Computed properties of La2CrAlO6 (R-3)

La2CrAlO6 was built from La2NiAlO6 (R-3; itself made from LaAlO3 by substitution) by replacing Ni by Cr.

How was it computed?
The geometry is from PBE (VASP, 520 eV cutoff) under symmetry constraints. Single-point runs followed with rSCAN (VASP). Values from the machine-learned potential PET-OMat-S follow a separate relaxation.

Computing times, on virtual CPUs of a shared server
Method | k-points | One run
PBE (VASP) | 7×7×7 | 2.5 min on 6 CPUs
rSCAN (VASP) | 7×7×7 | 8.4 min on 8 CPUs
PET-OMat-S | n/a | under 1 s on 1 CPU
One run is the wall time to compute the 10-atom cell from scratch, at fixed geometry with those k-points, plus any analysis of its bands, orbitals and charges, which differs between methods.

The spins were started parallel, and another order may lie lower.

Where are the atoms?
The crystal is trigonal (R-3). Its primitive cell in fractional coordinates:
a, b, c = 5.441, 5.441, 5.441 Å; α, β, γ = 60.62°, 60.62°, 60.62°
O 0.8004 0.2557 0.6902
O 0.2557 0.6902 0.8004
O 0.6902 0.8004 0.2557
O 0.1996 0.7443 0.3098
O 0.3098 0.1996 0.7443
O 0.7443 0.3098 0.1996
Al 0.5 0.5 0.5
Cr 0 0 0
La 0.2502 0.2502 0.2502
La 0.7498 0.7498 0.7498

What does the calculation predict?
Property | Method and value
Band gap (eV) | PBE gives 1.81, rSCAN gives 2.69
Formation energy (eV/atom) | PBE gives −3.054
Spin moment per atom (μB) | PBE gives 0.30, rSCAN gives 0.30
Volume per atom (Å³) | PBE gives 11.55, PET-OMat-S gives 11.68
Bulk modulus (GPa) | PET-OMat-S gives 173

In PBE the valence edge is mainly Cr d; the conduction edge is mainly Cr d.

What has been measured?
A sample of this composition has been made, with a cell that fits R-3c (Silva et al., 2015).

What is known of its stability?
At 0 K, PET-OMat-S finds no imaginary vibration in a supercell of 80 atoms.